Orthorhombic Ti2Zn3Al3 from first principles

The starting structure is a calculated one from the Open Quantum Materials Database.

r2SCAN: meta-GGA DFT (VASP), gave the structure
HSE06: hybrid DFT (VASP), at the r2SCAN geometry
MACE-MPA-0: machine-learned potential, relaxed for itself

Computing times, on virtual CPUs of a shared AMD EPYC server
Method | k-points | One run
r2SCAN (VASP) | 10×10×5 | not given
r2SCAN (GPAW) | 10×10×5 | 3.7 min on 8 CPUs
mBEEF (VASP) | 10×10×5 | not given
HSE06 (VASP) | 8×8×4 | not given
MACE-MPA-0 | n/a | under 1 s on 1 CPU
PBEsol+DMFT (w2dynamics) | 10×10×4 | not given
One run is the wall time to compute the 8-atom cell from scratch, at fixed geometry with those k-points, plus any analysis of its bands, orbitals and charges, which differs between methods. HSE06 (VASP) takes its exact exchange from every second k-point along each axis. DMFT's k-points and times are for primitive cells, which can have fewer atoms, and one run covers its bands and all the iterations of its loop.

HSE06 tends to make a metal's bands too wide and its moments too large, so a GGA is often nearer to measurement. The density of states is a broadened average over interpolated bands, and can be 20% or more from the value at the Fermi level itself.

Method | Formation energy (eV/atom) | Volume per atom (Å³) | Bulk modulus (GPa) | Density of states at E_F (states/eV per atom)
r2SCAN | −0.400 | 14.90 | n/a | 0.35
HSE06 | n/a | n/a | n/a | 0.26
MACE-MPA-0 | −0.361 | 15.07 | 119 | n/a

It has no band gap in r2SCAN, and the states at the Fermi level are mainly Ti d. It has none in HSE06 either. Dynamical mean-field theory (PBEsol+DMFT in w2dynamics; U = 3.7 eV and J = 0.57 eV on Ti d) describes the paramagnet at 600 K. Such results depend on U and J. The paramagnet is a Fermi liquid. It has a mass enhancement of 1.2 and no large unscreened d moment.

At 0 K, MACE-MPA-0 finds no imaginary vibration in a supercell of 32 atoms.

Orthorhombic, Pmmm (No. 47), with a = 3.911 Å, b = 3.941 Å, c = 7.735 Å
Al 1b (1/2, 0, 0), 1d (1/2, 0, 1/2), 1g (0, 1/2, 1/2)
Ti 2q (0, 0, 0.252)
Zn 1e (0, 1/2, 0), 2t (1/2, 1/2, 0.248)